Relaxed structures from a DFT study of Cr on Ba's site in BaTiO3 (R3m)

They can include metastable forms and reference structures, such as a clean host or a free molecule. Learned potentials proposed many of the starting structures, and made any amorphous part.

A periodic cell (Ba25CrO78Ti26, charge +4), relaxed in r2SCAN:
130
Lattice="-2.8399 11.4772 -4.6628 -8.5196 -1.6396 -9.3255 -5.6797 6.5584 9.3255" pbc="T T T"
O -11.362 9.627 -13.736
O -9.96 4.149 -11.579
O -9.972 9.09 -11.491
Ti -11.392 9.587 -10.344
O -8.542 3.304 -9.267
Ba -8.504 8.219 -9.265
O -12.73 10.737 -9.332
O -9.958 10.73 -9.286
O -9.974 5.771 -9.206
O -11.38 8.193 -9.209
O -7.116 10.686 -9.232
O -14.185 13.145 -9.247
Ti -8.533 1.92 -8.162
Ti -8.579 11.511 -8.228
Ti -11.318 6.437 -8.115
O -9.936 2.349 -6.972
O -7.171 2.308 -6.991
O -11.333 4.899 -6.901
O -5.711 4.865 -6.883
Ba -8.487 5.005 -6.926
O -9.957 7.396 -6.886
O -7.127 7.417 -6.887
O -8.543 9.837 -6.908
Ba -11.353 9.865 -6.944
Ba -5.682 9.865 -6.937
O -12.742 12.336 -6.902
O -9.945 12.329 -6.894
Ti -8.465 8.264 -5.86
Ti -11.393 13.164 -5.877
Ti -11.402 3.264 -5.807
Ti -5.548 3.363 -5.783
Ba -14.19 11.544 -4.672
O -5.695 1.626 -4.551
Ba -8.522 1.689 -4.578
O -9.916 4.111 -4.583
O -7.139 4.11 -4.572
O -4.288 4.097 -4.582
Ba -11.334 6.61 -4.625
Ba -5.679 6.6 -4.641
O -7.119 9.03 -4.582
O -4.309 8.996 -4.595
O -12.787 9.063 -4.585
O -11.362 11.467 -4.55
Ba -8.544 11.488 -4.632
O -15.583 13.917 -4.592
O -12.802 13.971 -4.559
O -8.528 6.536 -4.547
O -9.99 9.054 -4.533
O -5.766 11.448 -4.54
O -9.893 13.973 -4.547
Ti -8.5 4.94 -3.575
Ti -11.333 9.895 -3.554
Ti -5.58 9.909 -3.574
Ti -14.3 14.834 -3.603
Ti -2.781 5.032 -3.519
Ba -14.198 8.409 -2.429
Ba -11.363 3.309 -2.266
Ba -5.706 3.322 -2.289
Ba -8.479 8.237 -2.318
Ba -2.854 8.225 -2.346
Ba -5.725 13.079 -2.283
Ba -11.38 13.165 -2.32
O -4.194 0.844 -2.234
O -2.779 3.217 -2.174
O -8.524 3.272 -2.226
O -4.293 5.748 -2.231
O -10.027 5.769 -2.239
O -7.097 5.765 -2.22
O -11.438 8.162 -2.18
O -5.676 8.171 -2.213
O -12.83 10.736 -2.225
O -9.953 10.678 -2.225
O -7.158 10.678 -2.199
O -4.281 10.678 -2.187
O -14.233 13.148 -2.217
O -8.51 13.104 -2.225
O -12.741 15.618 -2.201
O -12.973 5.756 -1.933
Ti -5.684 6.591 -1.24
Ti -8.53 11.488 -1.245
Ti -14.163 11.607 -1.237
Ti -3.016 1.703 -1.111
Ti -11.195 6.635 -1.118
Cr -14.21 5.957 -0.658
Ba -8.516 4.938 0.034
Ba -2.899 4.964 0.009
Ba -5.71 9.831 0.035
Ba -11.324 9.912 0.041
Ba -8.543 14.747 0.028
O -1.214 2.226 0.112
O -4.2 2.479 0.104
O -11.291 4.918 0.115
O -5.668 4.896 0.131
O -13.017 7.17 0.095
O -10.008 7.411 0.094
O -7.157 7.412 0.124
O -4.232 7.404 0.132
O -8.541 9.827 0.135
O -12.786 12.341 0.095
O -9.978 12.329 0.114
O -7.05 12.34 0.102
O -11.352 14.759 0.117
Ti -11.337 13.173 1.107
Ti -5.722 13.164 1.127
Ti -5.792 3.352 1.183
Ti -8.444 8.282 1.19
Ba -5.698 6.586 2.35
O -7.079 4.121 2.427
O -8.536 6.55 2.45
Ba -11.349 6.555 2.364
O -7.121 9.033 2.435
Ba -8.508 11.542 2.363
O -5.66 11.464 2.398
O -9.917 13.962 2.431
O -7.081 13.96 2.39
O -8.507 16.344 2.353
O -4.207 4.144 2.47
O -9.982 9.029 2.454
O -4.325 9.034 2.478
Ti -5.634 9.907 3.447
Ti -8.539 14.873 3.436
Ti -8.609 4.968 3.463
Ba -8.514 8.244 4.718
O -7.079 5.808 4.815
O -4.238 5.79 4.773
O -7.149 10.706 4.756
O -8.531 13.094 4.766
O -5.677 8.175 4.874
Ti -5.676 6.519 5.737
O -6.913 7.381 7.384

A periodic cell (Ba25CrO78Ti26, charge +2, atomic moments summing to 1.8 μB), relaxed in r2SCAN:
130
Lattice="-2.8399 11.4772 -4.6628 -8.5196 -1.6396 -9.3255 -5.6797 6.5584 9.3255" pbc="T T T"
O -9.955 4.148 -11.557
O -9.943 9.039 -11.542
Ti -11.371 9.853 -10.646
Ba -8.53 8.23 -9.289
O -8.535 3.194 -9.22
O -9.965 5.763 -9.202
O -11.365 8.181 -9.21
O -12.826 10.696 -9.205
O -9.902 10.698 -9.208
O -7.104 10.685 -9.226
O -14.2 13.122 -9.207
Ti -11.356 6.607 -8.226
Ti -8.56 11.506 -8.221
Ti -8.517 1.792 -8.015
O -9.953 2.435 -6.951
O -7.11 2.424 -6.964
Ba -8.513 4.989 -6.956
Ba -11.358 9.873 -6.984
O -11.349 4.893 -6.859
O -5.696 4.892 -6.865
O -12.827 7.406 -6.863
O -9.926 7.424 -6.867
O -7.13 7.426 -6.878
O -8.519 9.848 -6.878
Ba -5.675 9.87 -6.938
O -12.756 12.344 -6.874
O -9.946 12.341 -6.877
O -8.531 -0.004 -6.846
Ti -8.497 8.254 -5.878
Ti -11.394 13.159 -5.879
Ti -11.405 3.34 -5.84
Ti -5.579 3.359 -5.812
Ba -8.528 1.651 -4.601
O -9.912 4.109 -4.559
O -7.138 4.114 -4.557
O -4.281 4.107 -4.563
Ba -11.338 6.619 -4.638
Ba -5.685 6.607 -4.638
O -4.297 9.029 -4.575
O -12.778 9.067 -4.573
Ba -14.202 11.54 -4.647
Ba -8.53 11.5 -4.627
O -5.72 11.464 -4.55
O -15.602 13.949 -4.573
O -12.8 13.973 -4.55
O -5.691 1.633 -4.546
O -8.524 6.544 -4.538
O -9.978 9.064 -4.529
O -7.088 9.051 -4.55
O -11.361 11.482 -4.543
Ti -8.507 4.934 -3.573
Ti -11.341 9.902 -3.55
Ti -5.607 9.9 -3.599
Ti -14.294 14.822 -3.601
Ti -2.809 5.005 -3.522
Ba -14.2 8.391 -2.384
Ba -11.37 3.306 -2.275
Ba -5.703 3.314 -2.289
Ba -8.486 8.247 -2.317
Ba -2.853 8.256 -2.334
Ba -5.678 13.117 -2.293
Ba -11.383 13.162 -2.307
O -4.172 0.846 -2.231
O -2.795 3.235 -2.188
O -8.525 3.282 -2.207
O -10.035 5.762 -2.235
O -7.096 5.767 -2.205
O -4.293 5.751 -2.217
O -11.42 8.169 -2.194
O -5.678 8.173 -2.203
O -12.819 10.72 -2.212
O -9.945 10.689 -2.22
O -7.15 10.701 -2.196
O -4.272 10.676 -2.218
O -14.221 13.12 -2.205
O -8.521 13.117 -2.215
O -12.741 15.628 -2.204
O -12.97 5.741 -1.968
Ti -5.677 6.589 -1.236
Ti -8.516 11.515 -1.237
Ti -14.191 11.574 -1.211
Ti -2.98 1.714 -1.121
Ti -11.227 6.642 -1.136
Cr -14.199 5.911 -0.605
O -1.224 2.215 0.034
Ba -8.529 4.94 0.037
Ba -2.857 4.982 0.031
O -12.986 7.15 0.037
Ba -11.354 9.912 0.038
Ba -5.672 9.871 0.017
Ba -8.528 14.769 0.038
O -7.045 2.506 0.127
O -4.185 2.487 0.108
O -11.335 4.909 0.114
O -5.67 4.902 0.134
O -10.019 7.406 0.102
O -7.165 7.413 0.126
O -4.242 7.406 0.127
O -8.544 9.824 0.136
O -12.785 12.332 0.113
O -9.986 12.338 0.124
O -7.095 12.339 0.113
O -11.357 14.763 0.116
Ti -11.341 13.181 1.115
Ti -5.689 13.153 1.091
Ti -5.771 3.361 1.185
Ti -8.449 8.285 1.176
O -7.079 4.132 2.435
Ba -11.384 6.571 2.369
Ba -5.688 6.6 2.352
O -7.116 9.035 2.437
Ba -8.51 11.547 2.367
O -9.938 13.972 2.436
O -8.517 16.371 2.4
O -4.221 4.143 2.474
O -8.53 6.551 2.452
O -9.977 9.044 2.462
O -5.693 11.463 2.454
O -7.135 13.98 2.456
Ti -8.524 14.861 3.431
Ti -8.6 4.974 3.461
Ti -5.647 9.905 3.457
Ba -8.524 8.24 4.711
O -7.079 5.815 4.828
O -4.239 5.796 4.799
O -5.676 8.19 4.842
O -7.15 10.699 4.772
O -8.544 13.094 4.795
Ti -5.681 6.562 5.76
O -6.896 7.374 7.346

A periodic cell (Ba25CrO78Ti26, atomic moments summing to 3.4 μB), relaxed in r2SCAN:
130
Lattice="-2.8399 11.4772 -4.6628 -8.5196 -1.6396 -9.3255 -5.6797 6.5584 9.3255" pbc="T T T"
O -9.988 4.096 -11.489
O -9.987 9.006 -11.488
Ti -11.417 9.836 -10.598
Ba -8.592 8.172 -9.269
O -8.572 3.234 -9.156
O -11.408 8.152 -9.151
O -12.871 10.68 -9.155
O -9.976 10.67 -9.169
O -7.197 10.658 -9.167
O -10.025 5.732 -9.148
Ti -8.585 1.546 -8.206
Ti -11.421 6.551 -8.18
Ti -8.626 11.471 -8.176
Ba -5.869 9.758 -6.99
Ba -8.58 4.879 -6.922
Ba -11.426 9.834 -6.933
O -8.577 0 -6.821
O -10.038 2.464 -6.812
O -7.115 2.466 -6.82
O -11.432 4.876 -6.814
O -5.727 4.894 -6.827
O -9.987 7.371 -6.822
O -7.198 7.368 -6.825
O -8.598 9.788 -6.822
O -12.824 12.303 -6.826
O -10.019 12.298 -6.829
Ti -11.421 3.257 -5.842
Ti -5.756 3.262 -5.834
Ti -8.623 8.158 -5.831
Ti -11.462 13.116 -5.821
Cr -3.8 10.963 -5.222
Ba -8.586 1.641 -4.589
Ba -11.435 6.538 -4.578
Ba -5.761 6.537 -4.584
Ba -14.253 11.472 -4.572
Ba -8.606 11.466 -4.589
O -5.738 1.61 -4.488
O -9.986 4.105 -4.492
O -7.183 4.111 -4.492
O -4.291 4.117 -4.477
O -8.583 6.536 -4.495
O -12.82 9.016 -4.492
O -10.019 9.014 -4.495
O -7.105 9.043 -4.485
O -4.275 9.141 -4.482
O -11.416 11.431 -4.495
O -5.617 11.456 -4.485
O -15.626 13.899 -4.491
O -12.847 13.935 -4.506
O -9.959 13.946 -4.488
Ti -8.626 4.914 -3.488
Ti -2.901 4.902 -3.493
Ti -11.439 9.8 -3.496
Ti -14.338 14.787 -3.533
Ti -5.799 9.803 -3.404
Ba -5.764 3.269 -2.257
Ba -2.891 8.212 -2.26
Ba -11.444 13.114 -2.271
Ba -5.722 13.101 -2.263
O -8.579 3.244 -2.166
O -2.897 3.231 -2.171
Ba -11.455 3.283 -2.235
O -10.005 5.733 -2.178
O -12.794 5.758 -2.207
O -7.121 5.759 -2.154
O -4.346 5.751 -2.153
Ba -14.268 8.162 -2.23
O -11.415 8.167 -2.17
Ba -8.615 8.171 -2.236
O -5.725 8.188 -2.192
O -12.858 10.649 -2.167
O -9.957 10.669 -2.161
O -7.156 10.665 -2.194
O -8.573 13.081 -2.162
O -12.803 15.591 -2.162
O -4.267 0.813 -2.142
O -4.309 10.659 -2.113
O -14.259 13.056 -2.145
Ti -11.506 6.509 -1.154
Ti -5.741 6.538 -1.156
Ti -14.264 11.442 -1.175
Ti -8.604 11.483 -1.159
Ti -2.953 1.665 -1.123
O -11.385 4.891 0.14
Ba -8.596 4.912 0.072
Ba -2.891 4.92 0.086
O -12.83 7.396 0.136
Ba -11.423 9.81 0.07
Ba -5.734 9.835 0.093
Ba -8.595 14.749 0.08
O -4.324 2.443 0.162
O -1.481 2.509 0.171
O -5.731 4.885 0.163
O -9.951 7.394 0.186
O -7.165 7.392 0.168
O -4.303 7.388 0.168
O -8.562 9.812 0.163
O -12.807 12.287 0.17
O -10.009 12.294 0.163
O -7.142 12.305 0.167
O -11.427 14.698 0.164
O -5.754 14.729 0.174
Ti -5.735 13.107 1.141
Ti -5.762 3.282 1.179
Ti -8.584 8.191 1.158
Ti -11.437 13.077 1.158
Ba -11.435 6.542 2.373
Ba -5.741 6.554 2.415
Ba -8.584 11.458 2.41
O -7.168 4.102 2.495
O -4.307 4.094 2.497
O -8.566 6.524 2.508
O -10.01 9.025 2.512
O -7.135 9.03 2.516
O -4.351 9.028 2.51
O -5.748 11.449 2.508
O -9.981 13.975 2.517
O -7.213 13.968 2.5
O -8.597 16.457 2.63
Ti -8.603 4.911 3.48
Ti -5.744 9.832 3.49
Ti -8.582 14.702 3.536
Ba -8.598 8.181 4.745
O -7.195 10.677 4.84
O -8.6 13.114 4.83
O -7.156 5.738 4.876
O -4.378 5.73 4.853
O -5.773 8.164 4.854
Ti -5.752 6.551 5.833
O -7.117 7.34 7.292

A periodic cell (Ba25CrO78Ti26, charge +1, atomic moments summing to 2.7 μB), relaxed in r2SCAN:
130
Lattice="-2.8399 11.4772 -4.6628 -8.5196 -1.6396 -9.3255 -5.6797 6.5584 9.3255" pbc="T T T"
O -9.91 4.124 -11.562
O -9.966 9.001 -11.532
Ti -11.38 9.821 -10.649
Ba -8.532 8.197 -9.307
O -8.488 3.177 -9.231
O -9.959 5.731 -9.217
O -11.366 8.156 -9.217
O -12.818 10.665 -9.221
O -9.9 10.674 -9.223
O -7.112 10.663 -9.234
O -14.2 13.086 -9.237
Ti -8.513 11.454 -8.256
Ti -8.606 1.559 -8.25
Ti -11.353 6.561 -8.236
Ba -8.514 4.903 -6.996
Ba -11.347 9.835 -7.004
O -8.544 -0.015 -6.87
O -7.032 2.43 -6.941
O -9.944 2.468 -6.884
O -11.357 4.886 -6.879
O -5.666 4.897 -6.889
O -12.813 7.393 -6.882
O -9.898 7.397 -6.888
O -7.099 7.395 -6.894
O -8.498 9.822 -6.896
Ba -5.64 9.86 -6.935
O -12.733 12.312 -6.895
O -9.929 12.316 -6.883
Ti -11.346 3.262 -5.916
Ti -5.683 3.26 -5.921
Ti -8.477 8.213 -5.9
Ti -11.328 13.117 -5.918
Ba -8.508 1.625 -4.658
Ba -11.323 6.572 -4.674
Ba -5.667 6.566 -4.659
Ba -14.183 11.475 -4.668
Ba -8.493 11.472 -4.66
O -5.664 1.609 -4.561
O -9.904 4.113 -4.554
O -7.111 4.093 -4.582
O -4.22 4.106 -4.551
O -8.504 6.527 -4.556
O -12.752 9.032 -4.568
O -9.961 9.044 -4.556
O -7.072 9.029 -4.562
O -11.361 11.469 -4.567
O -12.86 14.021 -4.566
O -9.926 13.95 -4.554
O -4.291 9 -4.538
O -5.707 11.458 -4.537
O -15.613 13.807 -4.483
Ti -8.481 4.905 -3.592
Ti -2.834 4.917 -3.579
Ti -11.343 9.867 -3.59
Ti -5.604 9.877 -3.591
Ti -14.315 14.723 -3.586
Ba -11.306 3.255 -2.348
Ba -5.644 3.26 -2.326
O -12.733 5.768 -2.31
Ba -8.463 8.226 -2.341
Ba -2.864 8.197 -2.302
Ba -14.188 8.252 -2.343
Ba -11.378 13.14 -2.337
Ba -5.691 13.087 -2.306
O -12.784 15.649 -2.281
O -4.101 0.822 -2.237
O -2.773 3.215 -2.228
O -8.492 3.253 -2.231
O -7.068 5.735 -2.238
O -4.27 5.731 -2.224
O -9.951 5.755 -2.203
O -5.679 8.148 -2.205
O -11.352 8.183 -2.206
O -4.28 10.643 -2.207
O -12.8 10.69 -2.232
O -9.929 10.68 -2.234
O -7.148 10.68 -2.203
O -14.198 13.104 -2.216
O -8.53 13.105 -2.223
Ti -5.669 6.547 -1.255
Ti -14.203 11.492 -1.252
Ti -2.791 1.639 -1.156
Ti -11.227 6.635 -1.208
Ti -8.528 11.486 -1.248
Cr -13.677 5.219 -0.818
O -11.771 4.83 -0.052
O -13.063 7.068 -0.05
Ba -8.494 4.901 0.013
Ba -2.842 4.934 0.008
Ba -5.682 9.836 0.007
Ba -11.365 9.876 0.016
Ba -8.525 14.745 0.002
O -4.289 2.462 0.087
O -5.689 4.884 0.106
O -10.023 7.332 0.115
O -7.172 7.38 0.106
O -4.246 7.383 0.122
O -8.557 9.782 0.107
O -12.761 12.314 0.109
O -9.975 12.319 0.11
O -7.093 12.314 0.124
O -11.38 14.739 0.083
O -1.53 2.537 0.182
Ti -5.676 3.272 1.09
Ti -8.482 8.227 1.148
Ti -11.376 13.136 1.08
Ti -5.67 13.114 1.078
Ba -11.419 6.528 2.319
Ba -5.677 6.548 2.33
Ba -8.529 11.511 2.345
O -7.131 4.129 2.446
O -4.23 4.106 2.425
O -8.521 6.544 2.447
O -9.949 9.021 2.435
O -7.097 9.026 2.404
O -5.69 11.456 2.435
O -7.135 14.026 2.44
O -9.871 14.065 2.419
O -8.365 16.632 2.755
Ti -8.567 4.913 3.408
Ti -5.672 9.856 3.417
Ti -8.496 14.787 3.508
Ba -8.534 8.205 4.673
O -7.122 10.676 4.748
O -8.53 13.093 4.748
O -4.294 5.732 4.764
O -5.705 8.179 4.759
O -7.075 5.758 4.861
Ti -5.651 6.575 5.708
O -6.819 7.398 7.42

A periodic cell (Ba25CrO78Ti26, charge +3, atomic moments summing to 0.9 μB), relaxed in r2SCAN:
130
Lattice="-2.8399 11.4772 -4.6628 -8.5196 -1.6396 -9.3255 -5.6797 6.5584 9.3255" pbc="T T T"
O -11.351 9.621 -13.67
O -9.951 4.147 -11.56
O -9.945 9.072 -11.46
Ti -11.408 9.576 -10.325
O -8.531 3.318 -9.254
Ba -8.501 8.22 -9.26
O -12.696 10.738 -9.334
O -9.932 10.734 -9.26
O -9.971 5.774 -9.187
O -11.374 8.189 -9.173
O -7.11 10.692 -9.212
Ti -8.526 1.917 -8.16
Ti -8.565 11.511 -8.218
Ti -11.343 6.426 -8.107
O -7.158 2.321 -6.962
O -9.919 2.357 -6.952
O -11.328 4.918 -6.885
O -5.709 4.865 -6.87
Ba -8.49 4.995 -6.911
O -9.918 7.417 -6.85
O -7.115 7.423 -6.863
O -8.526 9.841 -6.883
Ba -11.351 9.874 -6.936
Ba -5.671 9.886 -6.931
O -12.732 12.336 -6.89
O -9.939 12.335 -6.874
O -12.821 7.4 -6.845
Ti -8.491 8.249 -5.866
Ti -11.397 13.166 -5.86
Ti -5.553 3.352 -5.777
Ti -11.423 3.268 -5.75
Ba -14.185 11.54 -4.653
O -11.338 1.676 -4.572
Ba -8.522 1.689 -4.564
O -9.908 4.123 -4.56
O -4.278 4.099 -4.569
Ba -11.338 6.609 -4.608
Ba -5.678 6.593 -4.63
O -4.292 8.979 -4.587
O -12.765 9.071 -4.567
Ba -8.527 11.498 -4.629
O -15.569 13.9 -4.571
O -5.684 1.632 -4.54
O -7.134 4.113 -4.55
O -8.519 6.545 -4.524
O -7.074 9.049 -4.534
O -9.966 9.066 -4.521
O -11.347 11.476 -4.539
O -5.75 11.454 -4.522
O -12.787 13.965 -4.545
Ti -8.5 4.938 -3.555
Ti -5.614 9.904 -3.578
Ti -14.305 14.838 -3.573
Ti -2.774 5.018 -3.502
Ti -11.332 9.896 -3.547
Ba -14.187 8.391 -2.405
Ba -5.693 3.307 -2.278
Ba -8.484 8.234 -2.305
Ba -2.851 8.225 -2.331
Ba -5.699 13.084 -2.274
Ba -11.369 13.166 -2.307
O -4.171 0.858 -2.216
O -2.786 3.245 -2.176
Ba -11.381 3.329 -2.24
O -8.521 3.278 -2.207
O -4.291 5.749 -2.206
O -10.023 5.777 -2.22
O -7.092 5.76 -2.198
O -11.411 8.187 -2.177
O -5.671 8.165 -2.186
O -12.817 10.738 -2.211
O -9.936 10.69 -2.207
O -7.143 10.68 -2.185
O -14.219 13.141 -2.199
O -8.496 13.11 -2.206
O -12.725 15.618 -2.182
O -4.268 10.661 -2.144
O -12.93 5.776 -1.982
Ti -5.684 6.579 -1.228
Ti -8.517 11.498 -1.233
Ti -14.163 11.599 -1.218
Ti -2.958 1.71 -1.119
Ti -11.239 6.64 -1.131
Cr -14.191 5.95 -0.586
Ba -8.521 4.936 0.048
Ba -2.882 4.947 0.035
O -1.233 2.275 0.122
O -7.039 2.505 0.137
O -4.195 2.484 0.119
O -11.282 4.912 0.14
O -5.66 4.903 0.149
O -12.97 7.212 0.114
O -9.996 7.413 0.116
O -7.157 7.41 0.144
O -8.536 9.824 0.147
Ba -5.715 9.833 0.051
Ba -11.322 9.908 0.051
O -12.776 12.345 0.112
O -9.972 12.334 0.132
O -7.043 12.338 0.112
O -11.347 14.761 0.135
Ba -8.544 14.769 0.056
O -4.226 7.4 0.155
Ti -11.335 13.172 1.124
Ti -5.758 3.346 1.183
Ti -8.471 8.259 1.176
Ti -5.747 13.171 1.171
Ba -11.351 6.551 2.369
Ba -5.701 6.583 2.385
Ba -8.505 11.539 2.378
O -5.646 11.467 2.405
O -7.047 13.941 2.385
O -9.905 13.954 2.446
O -8.498 16.33 2.381
O -7.076 4.13 2.451
O -4.201 4.151 2.49
O -8.532 6.555 2.467
O -9.976 9.032 2.469
O -7.102 9.043 2.452
Ti -5.644 9.886 3.446
Ti -8.585 4.964 3.474
Ti -8.568 14.892 3.485
Ba -8.508 8.242 4.728
O -7.065 5.828 4.844
O -4.227 5.793 4.791
O -5.665 8.199 4.842
O -7.137 10.708 4.771
O -8.522 13.085 4.785
Ti -5.687 6.589 5.798
O -6.914 7.4 7.329

A periodic cell (Ba11CrO36Ti12, charge +4), relaxed in r2SCAN:
60
Lattice="-5.6797 6.5584 -4.6628 2.8399 8.198 4.6628 5.6797 6.5584 -4.6628" pbc="T T T"
O 2.895 9.748 -6.904
O -1.432 12.111 -6.877
O 1.44 12.184 -6.922
O 1.41 17.107 -6.927
Ti -0.06 12.84 -5.883
Ti 2.752 8.268 -5.806
O -1.405 13.88 -4.701
O 1.456 13.952 -4.663
Cr 5.454 7.616 -4.601
O -1.415 8.981 -4.565
O 1.397 8.999 -4.601
Ba -2.879 11.405 -4.628
O 0.005 11.446 -4.646
Ba 2.802 11.46 -4.634
O 4.26 13.948 -4.61
O 2.792 16.402 -4.6
O 4.217 9.058 -4.47
O 2.886 20.848 -4.471
O 2.858 6.524 -4.44
Ti 2.777 14.732 -3.618
Ti -0.037 9.659 -3.544
Ti 2.644 5.087 -3.326
Ti 5.563 10.081 -3.316
O 5.545 8.002 -2.749
Ba -2.94 8.096 -2.391
Ba 0.03 13.049 -2.359
O -1.247 15.43 -2.394
O 0.007 8.176 -2.272
O -1.37 10.566 -2.315
O 2.873 13.071 -2.272
O 1.496 15.514 -2.293
O 0.03 17.902 -2.258
Ba 2.858 17.952 -2.333
O 1.396 5.737 -2.181
O -1.378 5.764 -2.213
Ba 2.801 8.217 -2.245
O 1.494 10.65 -2.235
O 4.299 10.666 -2.191
O -2.823 12.931 -2.25
Ba 5.742 13.217 -2.212
O 4.427 15.556 -2.241
Ti 0.026 16.24 -1.363
Ti -2.595 11.373 -1.304
Ti 2.724 11.547 -1.175
Ti -0.149 6.576 -1.136
O 1.155 2.038 -0.172
Ba 0.065 9.789 0.049
Ba 5.644 9.787 0.016
O -1.362 12.133 0.024
O 1.466 12.265 0.05
O 0.077 14.641 0.047
Ba 2.822 14.707 -0.003
O -0.005 4.895 0.107
O 4.444 12.296 0.114
O 1.462 7.398 0.211
O 2.848 9.743 0.192
Ti 2.98 8.097 1.079
Ti -0.15 13.14 1.062
Ba 2.802 11.508 2.302
O 1.745 9.106 3.09

A periodic cell (Ba11CrO36Ti12, charge +4), relaxed in HSE06:
60
Lattice="-5.6797 6.5584 -4.6628 2.8399 8.198 4.6628 5.6797 6.5584 -4.6628" pbc="T T T"
O -0.018 12.986 -9.074
O 1.351 17.09 -6.969
Ba -0.034 9.84 -6.938
O -2.901 9.815 -6.839
O 2.877 9.829 -6.829
O 1.397 12.324 -6.816
O -1.421 12.355 -6.798
Ti -2.693 8.337 -5.783
Ti 2.655 8.351 -5.774
Ti -0.022 12.882 -5.609
Ba -0.02 6.635 -4.617
O 4.471 8.826 -4.579
O -1.514 9.047 -4.567
O 1.48 9.05 -4.568
Ba 2.833 11.532 -4.56
O -1.397 14.013 -4.569
O 1.366 14 -4.643
O 1.383 18.841 -4.571
O -2.798 6.503 -4.46
O 2.773 6.519 -4.474
O -0.02 11.493 -4.544
O 4.191 14.022 -4.541
O 2.806 16.376 -4.512
Ti 2.814 14.802 -3.621
Ti 2.978 5.075 -3.514
Ti 5.668 10.158 -3.472
Ti -3.046 5.099 -3.447
Ti -0.015 9.906 -3.182
Ba -0.003 3.526 -2.423
Ba 2.814 8.231 -2.284
Ba -2.851 8.252 -2.279
O 4.296 10.509 -2.326
O 1.376 10.656 -2.256
O -1.401 5.828 -2.179
O 1.357 5.844 -2.164
O -0.013 8.255 -2.227
O -1.386 10.658 -2.222
O -2.838 12.993 -2.24
O 2.827 13.076 -2.237
Ba -0.018 13.211 -2.179
Ba 5.68 13.251 -2.223
O 1.302 15.609 -2.202
O 4.326 15.633 -2.191
Ti -0.04 6.599 -1.234
Ti 2.807 11.694 -1.053
Ti -2.824 11.711 -1.033
Cr -0.019 1.086 -0.659
O 1.462 12.298 0.033
O 4.253 12.32 0.039
O 1.184 2.275 0.085
O -0.019 5.007 0.105
Ba 2.813 4.959 0.084
Ba -0.004 9.908 0.131
Ba 5.671 9.95 0.089
O -1.415 12.273 0.117
O 1.443 7.488 0.192
O 2.862 9.809 0.204
Ti 2.846 8.219 1.057
O 1.61 9.046 2.732
O 4.058 9.041 2.748

A periodic cell (Ba11CrO36Ti12, charge +3, net moment 1 μB), relaxed in HSE06:
60
Lattice="-5.6797 6.5584 -4.6628 2.8399 8.198 4.6628 5.6797 6.5584 -4.6628" pbc="T T T"
O -0.015 12.963 -9.034
O 1.349 17.09 -6.95
O -2.893 9.831 -6.853
Ba -0.023 9.841 -6.917
O 2.873 9.842 -6.844
O -1.434 12.344 -6.788
O 1.402 12.322 -6.802
Ti -2.74 8.339 -5.804
Ti 2.704 8.35 -5.795
Ti -0.036 12.896 -5.587
Ba -0.018 6.645 -4.626
O 4.437 8.872 -4.589
O -1.514 9.042 -4.579
O 1.487 9.04 -4.587
Ba 2.827 11.517 -4.558
O -1.384 14.01 -4.571
O 1.369 13.996 -4.637
O 1.376 18.825 -4.559
O 2.773 6.508 -4.469
O -0.029 11.499 -4.533
O 4.191 14.022 -4.539
O 2.804 16.37 -4.504
O -2.793 6.49 -4.448
Ti 2.82 14.796 -3.609
Ti 3.002 5.075 -3.498
Ti 5.668 10.152 -3.488
Ti -3.068 5.091 -3.432
Ti -0.022 9.891 -3.193
Ba -0.008 3.511 -2.421
Ba 2.827 8.235 -2.289
Ba -2.867 8.252 -2.297
O 4.299 10.51 -2.324
O 1.366 10.645 -2.272
O -1.393 5.828 -2.168
O 1.355 5.843 -2.156
O -0.012 8.249 -2.23
O -1.393 10.642 -2.218
O -2.841 12.966 -2.233
O 2.825 13.084 -2.248
Ba -0.038 13.228 -2.163
Ba 5.698 13.262 -2.212
O 1.305 15.617 -2.201
O 4.33 15.629 -2.197
Ti -0.035 6.597 -1.225
Ti 2.815 11.694 -1.052
Ti -2.83 11.689 -1.031
Cr -0.008 1.067 -0.612
O 1.469 12.291 0.03
O 4.236 12.316 0.036
O 1.218 2.316 0.088
O -0.015 5.021 0.108
Ba 2.808 4.96 0.097
Ba -0.004 9.905 0.132
Ba 5.66 9.939 0.093
O -1.411 12.257 0.126
O 1.449 7.496 0.2
O 2.859 9.822 0.157
Ti 2.831 8.281 1.093
O 1.599 9.056 2.646
O 4.09 9.053 2.671

A periodic cell (Ba11CrO36Ti12, charge +2, net moment 2 μB), relaxed in HSE06:
60
Lattice="-5.6797 6.5584 -4.6628 2.8399 8.198 4.6628 5.6797 6.5584 -4.6628" pbc="T T T"
Ba -0.008 9.846 -6.996
O 1.42 17.135 -6.986
O -2.874 9.734 -6.878
O 2.894 9.749 -6.911
O 1.432 12.236 -6.93
O -1.41 12.253 -6.884
O -0.001 14.658 -6.861
Ti -0.017 13.098 -6.019
Ti 2.7 8.269 -5.854
Ti -2.699 8.26 -5.846
Ba 0.003 6.572 -4.669
O 4.477 8.748 -4.678
Ba 2.837 11.478 -4.657
Ba 0.003 16.39 -4.663
O -2.81 6.446 -4.552
O 2.835 6.459 -4.561
O -1.475 8.981 -4.603
O 1.513 8.972 -4.629
O 0.007 11.37 -4.563
O 1.472 13.899 -4.581
O 4.24 13.92 -4.591
O 2.84 16.309 -4.563
O 1.416 18.784 -4.621
O -1.442 13.939 -4.531
Ti 2.837 14.72 -3.665
Ti -0.051 9.968 -3.427
Ti 5.683 9.987 -3.388
Ba -0.001 3.452 -2.445
Ba 2.847 8.18 -2.355
O -1.384 5.753 -2.253
O 0.011 8.142 -2.251
Ba -2.861 8.199 -2.334
O -1.373 10.609 -2.295
O 1.438 10.635 -2.273
O 4.279 10.568 -2.345
Ba -0.022 13.147 -2.326
Ba 5.672 13.147 -2.316
O 4.353 15.554 -2.252
O 1.397 5.758 -2.233
O -2.844 12.975 -2.249
O 2.858 13.034 -2.24
O 1.332 15.552 -2.247
Ti -0.021 6.584 -1.306
Ti 2.737 11.57 -1.177
Ti -2.851 11.631 -1.114
Cr 0.006 0.983 -0.659
O 1.228 2.177 -0.007
Ba 2.83 4.939 0.002
Ba -0.018 9.835 0.008
O -1.399 12.238 0.05
O 1.449 12.258 0
O 0.013 4.8 0.081
O 1.43 7.409 0.142
O 2.856 9.775 0.124
O 4.317 12.289 0.06
Ti 2.838 8.185 1.022
Ti 5.722 13.17 1.04
Ti -0.141 13.2 1.099
O 1.637 8.976 2.649
O 4.07 8.975 2.655
